Relaxed structures: InGaSb2

The crystal structure of InGaSb2 was changed from C222 to P-4m2 or R3m. The composition was held, and the atoms and the lattice relaxed within each structure's symmetry.

InGaSb2 (C222), relaxed in r2SCAN (VASP):
{"group": "C222", "cell": {"a": 3.161, "b": 8.023, "c": 8.066}, "sites": [["Ga", "2b", 0, 0.5, 0], ["In", "2d", 0, 0, 0.5], ["Sb", "4k", 0.25, 0.25, 0.7682]]}

InGaSb2 (C222), relaxed in PBEsol (VASP):
{"group": "C222", "cell": {"a": 3.117, "b": 7.963, "c": 8.006}, "sites": [["Ga", "2b", 0, 0.5, 0], ["In", "2d", 0, 0, 0.5], ["Sb", "4k", 0.25, 0.25, 0.7682]]}

InGaSb2 (C222), relaxed in LDA (CP2K):
{"group": "C222", "cell": {"a": 3.113, "b": 7.908, "c": 7.949}, "sites": [["Ga", "2b", 0, 0.5, 0], ["In", "2d", 0, 0, 0.5], ["Sb", "4k", 0.25, 0.25, 0.7674]]}
